Zr4CuIn3 (P4/mmm)

This crystal was built from Zr4AuIn3 (P4/mmm) by replacing Au by Cu.

How was it computed?
r2SCAN: meta-GGA DFT (our DFT code), gave the structure
PBEsol: plane-wave DFT (our DFT code), relaxed for itself
SevenNet-0: machine-learned potential, relaxed for itself
optPBE-vdW: plane-wave DFT (VASP), relaxed for itself

Computing times, on virtual CPUs of a shared AMD EPYC server
Method | k-points | One run
r2SCAN (our DFT code) | 13×13×3 | 57 s on 1 CPU
PBEsol (our DFT code) | 13×13×3 | 46 s on 1 CPU
optPBE-vdW (VASP) | 13×13×3 | not given
r2SCAN+SOC (our DFT code) | 13×13×3 | 1.8 min on 2 CPUs
SevenNet-0 | n/a | under 1 s on 1 CPU
One run is the wall time to compute the 8-atom cell from scratch, at fixed geometry with those k-points, plus any analysis of its bands, orbitals and charges, which differs between methods.

optPBE-vdW is a nonlocal van der Waals functional whose exchange was fitted to molecular dimers. The density of states is a broadened average over interpolated bands, and can be 20% or more from the value at the Fermi level itself.

Where are the atoms?
The crystal is tetragonal (P4/mmm). Its primitive cell in POSCAR format:
Zr4CuIn3
1.0
3.128 0 0
0 3.128 0
0 0 16.9203
Zr In Cu
4 3 1
Direct
0 0 0.1049
0 0 0.8951
0 0 0.3669
0 0 0.6331
0.5 0.5 0.5
0.5 0.5 0.2366
0.5 0.5 0.7634
0.5 0.5 0

What is known of its stability?
At 0 K, PBEsol finds no imaginary vibration at the zone centre.

What does the calculation predict?
Property | r2SCAN | PBEsol | SevenNet-0 | optPBE-vdW
Formation energy (eV/atom) | −0.354 | −0.328 | −0.272 | −0.258
Volume per atom (Å³) | 20.69 | 20.05 | 21.31 | 21.11
Bulk modulus (GPa) | 105 | 109 | 102 | n/a
Density of states at E_F (states/eV per atom) | 0.56 | 0.60 | n/a | 0.65
Shear modulus (GPa) | 49 | 53 | 25 | n/a
Debye temperature from elasticity (K) | 305 | 314 | 221 | n/a
Highest phonon at Γ (cm⁻¹) | n/a | 194 | 166 | n/a

It has no band gap in r2SCAN, and the states at the Fermi level are mainly Zr d.